Relaxed structures: Zr2Ta2MoC5

Films of Zr2Ta2MoC5 with (010) faces were cut to different thicknesses. Each has the bulk's composition, and bare surfaces. Indices refer to the conventional cell of the ordered crystal (Imm2). The in-plane lattice was held at the bulk's, and all atoms relaxed.

Zr2Ta2MoC5 (Imm2), relaxed in PBEsol:
{"group": "Imm2", "cell": {"a": 3.178, "b": 4.503, "c": 15.92}, "sites": [["C", "2b", 0, 0.5, 0.1992], ["C", "2b", 0, 0.5, 0.3953], ["C", "2b", 0, 0.5, 0.6005], ["C", "2b", 0, 0.5, 0.8047], ["C", "2b", 0, 0.5, 0.9999], ["Mo", "2a", 0, 0, 0.7991], ["Ta", "2a", 0, 0, 0.3995], ["Ta", "2a", 0, 0, 0.6009], ["Zr", "2a", 0, 0, 0.2033], ["Zr", "2a", 0, 0, 0.9976]]}

Zr2Ta2MoC5 (Imm2), relaxed in r2SCAN+rVV10:
{"group": "Imm2", "cell": {"a": 3.196, "b": 4.526, "c": 16.003}, "sites": [["C", "2b", 0, 0.5, 0.1982], ["C", "2b", 0, 0.5, 0.3956], ["C", "2b", 0, 0.5, 0.6006], ["C", "2b", 0, 0.5, 0.8051], ["C", "2b", 0, 0.5, 0.9999], ["Mo", "2a", 0, 0, 0.7994], ["Ta", "2a", 0, 0, 0.3991], ["Ta", "2a", 0, 0, 0.6012], ["Zr", "2a", 0, 0, 0.2035], ["Zr", "2a", 0, 0, 0.9975]]}

The (010) surface of Zr2Ta2MoC5 (Imm2), 4.5 Å film, relaxed in r2SCAN:
20
Lattice="16.0283 0 0 0 3.2017 0 0 0 15.2517" pbc="T T F"
Zr 7.875 1.6 6.307
Zr 11.336 1.6 6.288
C 9.593 3.2 6.317
C 13.001 3.2 6.305
C 6.247 3.2 6.488
Ta 14.507 1.6 6.674
C 0.055 3.2 6.702
C 3.161 3.2 6.715
Mo 4.706 1.6 6.824
Ta 1.647 1.6 6.883
Ta 9.661 3.2 8.369
Mo 12.72 3.2 8.427
C 8.069 1.6 8.549
C 11.175 1.6 8.537
Ta 6.493 3.2 8.578
C 14.261 1.6 8.763
C 1.579 1.6 8.935
C 4.987 1.6 8.947
Zr 15.889 3.2 8.945
Zr 3.322 3.2 8.964

The (010) surface of Zr2Ta2MoC5 (Imm2), 4.5 Å film, relaxed in PBEsol:
20
Lattice="15.9204 0 0 0 3.1778 0 0 0 15.2517" pbc="T T F"
Zr 7.824 1.588 6.323
Zr 11.242 1.588 6.288
C 9.529 3.177 6.303
C 12.904 3.177 6.329
C 6.196 3.177 6.494
Ta 14.423 1.588 6.672
C 0.061 3.177 6.685
C 3.154 3.177 6.725
Mo 4.675 1.588 6.833
Ta 1.634 1.588 6.884
Ta 9.594 3.177 8.367
Mo 12.636 3.177 8.419
C 11.114 1.588 8.527
C 8.021 1.588 8.566
Ta 6.463 3.177 8.58
C 14.157 1.588 8.758
C 1.569 1.588 8.949
C 4.944 1.588 8.923
Zr 15.784 3.177 8.929
Zr 3.282 3.177 8.964

The (010) surface of Zr2Ta2MoC5 (Imm2), 4.5 Å film, relaxed in r2SCAN+rVV10:
20
Lattice="16.004 0 0 0 3.1956 0 0 0 15.2517" pbc="T T F"
Zr 7.863 1.597 6.305
Zr 11.319 1.597 6.286
C 9.579 3.194 6.315
C 12.982 3.194 6.304
C 6.236 3.194 6.488
Ta 14.486 1.597 6.674
C 0.055 3.194 6.702
C 3.157 3.194 6.717
Mo 4.698 1.597 6.825
Ta 1.644 1.597 6.884
Ta 9.646 3.194 8.368
Mo 12.7 3.194 8.426
C 8.057 1.597 8.549
C 11.159 1.597 8.535
Ta 6.484 3.194 8.578
C 14.238 1.597 8.764
C 1.577 1.597 8.937
C 4.98 1.597 8.947
Zr 15.865 3.194 8.946
Zr 3.317 3.194 8.966

The (010) surface of Zr2Ta2MoC5 (Imm2), 6.8 Å film, relaxed in r2SCAN:
30
Lattice="16.0283 0 0 0 3.2017 0 0 0 17.5034" pbc="T T F"
C 0.041 3.2 6.431
C 3.179 3.2 6.426
C 12.948 3.2 6.411
Zr 7.95 1.599 6.505
Zr 11.28 1.599 6.548
C 6.287 3.2 6.488
C 9.605 3.2 6.515
Ta 1.622 1.599 6.627
Ta 14.437 1.599 6.67
Mo 4.765 1.599 6.761
C 1.608 1.599 8.752
C 4.866 1.599 8.752
C 8.006 1.599 8.752
C 11.213 1.599 8.752
C 14.366 1.599 8.752
Zr 3.237 3.2 8.752
Ta 6.435 3.2 8.752
Ta 9.626 3.2 8.752
Mo 12.839 3.2 8.752
Zr 15.988 3.2 8.752
Mo 4.765 1.599 10.742
Ta 14.437 1.599 10.834
Ta 1.622 1.599 10.876
Zr 7.95 1.599 10.998
Zr 11.28 1.599 10.956
C 6.287 3.2 11.015
C 9.605 3.2 10.989
C 0.041 3.2 11.073
C 3.179 3.2 11.078
C 12.948 3.2 11.092

The (010) surface of Zr2Ta2MoC5 (Imm2), 6.8 Å film, relaxed in PBEsol:
30
Lattice="15.9204 0 0 0 3.1778 0 0 0 17.5034" pbc="T T F"
C 0.04 3.176 6.436
C 3.172 3.176 6.432
C 12.853 3.176 6.441
Zr 7.895 1.587 6.525
C 6.237 3.176 6.493
C 9.539 3.176 6.517
Ta 1.61 1.587 6.639
Zr 11.201 1.587 6.563
Ta 14.349 1.587 6.679
Mo 4.734 1.587 6.765
C 1.597 1.587 8.752
C 4.832 1.587 8.752
C 7.956 1.587 8.752
C 11.147 1.587 8.752
C 14.263 1.587 8.752
Zr 3.212 3.176 8.752
Ta 6.393 3.176 8.752
Ta 9.562 3.176 8.752
Mo 12.741 3.176 8.752
Zr 15.883 3.176 8.752
Mo 4.734 1.587 10.738
Ta 14.349 1.587 10.824
Ta 1.61 1.587 10.865
Zr 11.201 1.587 10.941
Zr 7.895 1.587 10.978
C 6.237 3.176 11.011
C 9.539 3.176 10.987
C 0.04 3.176 11.068
C 3.172 3.176 11.071
C 12.853 3.176 11.063

The (010) surface of Zr2Ta2MoC5 (Imm2), 6.8 Å film, relaxed in r2SCAN+rVV10:
30
Lattice="16.004 0 0 0 3.1956 0 0 0 17.5034" pbc="T T F"
C 0.041 3.194 6.431
C 3.176 3.194 6.426
C 12.927 3.194 6.413
Zr 7.937 1.596 6.506
Zr 11.263 1.596 6.548
C 6.276 3.194 6.489
C 9.59 3.194 6.516
Ta 1.62 1.596 6.629
Ta 14.416 1.596 6.672
Mo 4.757 1.596 6.762
C 1.606 1.596 8.752
C 4.859 1.596 8.752
C 7.994 1.596 8.752
C 11.197 1.596 8.752
C 14.344 1.596 8.752
Zr 3.232 3.194 8.752
Ta 6.426 3.194 8.752
Ta 9.611 3.194 8.752
Mo 12.818 3.194 8.752
Zr 15.964 3.194 8.752
Mo 4.757 1.596 10.741
Ta 14.416 1.596 10.832
Ta 1.62 1.596 10.875
Zr 7.937 1.596 10.997
Zr 11.263 1.596 10.955
C 6.276 3.194 11.015
C 9.59 3.194 10.987
C 0.041 3.194 11.072
C 3.176 3.194 11.078
C 12.927 3.194 11.09

The (010) surface of Zr2Ta2MoC5 (Imm2), 9.0 Å film, relaxed in r2SCAN:
40
Lattice="16.0283 0 0 0 3.2017 0 0 0 19.7552" pbc="T T F"
Zr 7.907 1.599 6.435
C 9.6 3.2 6.443
C 12.971 3.2 6.439
Zr 11.295 1.599 6.464
C 0.049 3.2 6.484
C 3.194 3.2 6.499
C 6.246 3.2 6.494
Ta 1.643 1.599 6.683
Ta 14.496 1.599 6.663
Mo 4.72 1.599 6.797
C 8.002 1.599 8.618
C 11.21 1.599 8.615
C 14.378 1.599 8.715
Ta 9.602 3.2 8.65
C 1.613 1.599 8.774
C 4.855 1.599 8.772
Ta 6.434 3.2 8.783
Mo 12.83 3.2 8.821
Zr 16.012 3.2 8.844
Zr 3.226 3.2 8.887
Mo 4.816 1.599 10.934
Zr 7.998 1.599 10.911
Zr 11.24 1.599 10.868
Ta 14.448 1.599 10.972
C 6.364 3.2 11.04
C 9.627 3.2 10.981
C 12.869 3.2 10.983
Ta 1.588 1.599 11.105
C 3.196 3.2 11.141
C 16.017 3.2 11.137
Mo 12.734 3.2 12.958
Ta 6.481 3.2 13.092
Ta 9.658 3.2 13.072
C 1.586 1.599 13.313
C 4.957 1.599 13.316
C 8.063 1.599 13.271
C 11.208 1.599 13.257
C 14.261 1.599 13.261
Zr 3.281 3.2 13.291
Zr 15.922 3.2 13.32

The (010) surface of Zr2Ta2MoC5 (Imm2), 9.0 Å film, relaxed in PBEsol:
40
Lattice="15.9204 0 0 0 3.1778 0 0 0 19.7552" pbc="T T F"
Zr 7.855 1.587 6.462
Zr 11.212 1.587 6.485
C 0.05 3.176 6.492
C 3.184 3.176 6.512
C 6.2 3.176 6.508
C 9.533 3.176 6.451
C 12.875 3.176 6.471
Ta 1.632 1.587 6.701
Ta 14.402 1.587 6.681
Mo 4.689 1.587 6.809
C 7.951 1.587 8.632
C 11.145 1.587 8.626
C 14.277 1.587 8.727
Ta 9.54 3.176 8.669
C 1.602 1.587 8.789
C 4.822 1.587 8.787
Ta 6.388 3.176 8.795
Mo 12.738 3.176 8.808
Zr 15.905 3.176 8.847
Zr 3.207 3.176 8.889
Mo 4.778 1.587 10.947
Zr 7.944 1.587 10.908
Zr 11.167 1.587 10.866
Ta 14.349 1.587 10.961
C 6.317 3.176 11.028
C 9.562 3.176 10.966
C 12.782 3.176 10.969
Ta 1.58 1.587 11.086
C 3.185 3.176 11.129
C 15.911 3.176 11.123
Mo 12.649 3.176 12.946
Ta 6.441 3.176 13.075
Ta 9.592 3.176 13.054
C 11.144 1.587 13.243
C 14.16 1.587 13.247
C 1.572 1.587 13.304
C 4.914 1.587 13.284
C 8.01 1.587 13.263
Zr 3.252 3.176 13.27
Zr 15.816 3.176 13.294

The (010) surface of Zr2Ta2MoC5 (Imm2), 9.0 Å film, relaxed in r2SCAN+rVV10:
40
Lattice="16.004 0 0 0 3.1956 0 0 0 19.7552" pbc="T T F"
Zr 7.895 1.596 6.437
C 9.585 3.194 6.444
C 12.951 3.194 6.443
Zr 11.277 1.596 6.465
C 0.049 3.194 6.486
C 3.191 3.194 6.5
C 6.236 3.194 6.496
Ta 1.641 1.596 6.687
Ta 14.474 1.596 6.666
Mo 4.712 1.596 6.801
C 7.991 1.596 8.619
C 11.194 1.596 8.615
C 14.356 1.596 8.717
Ta 9.588 3.194 8.654
C 1.61 1.596 8.778
C 4.847 1.596 8.775
Ta 6.424 3.194 8.786
Mo 12.809 3.194 8.821
Zr 15.988 3.194 8.846
Zr 3.222 3.194 8.888
Mo 4.807 1.596 10.934
Zr 7.986 1.596 10.91
Zr 11.224 1.596 10.867
Ta 14.426 1.596 10.969
C 6.354 3.194 11.038
C 9.612 3.194 10.977
C 12.849 3.194 10.98
Ta 1.586 1.596 11.101
C 3.192 3.194 11.14
C 15.993 3.194 11.136
Mo 12.714 3.194 12.955
Ta 6.472 3.194 13.089
Ta 9.643 3.194 13.068
C 1.583 1.596 13.311
C 4.949 1.596 13.312
C 8.051 1.596 13.269
C 11.193 1.596 13.255
C 14.238 1.596 13.259
Zr 3.275 3.194 13.29
Zr 15.897 3.194 13.318
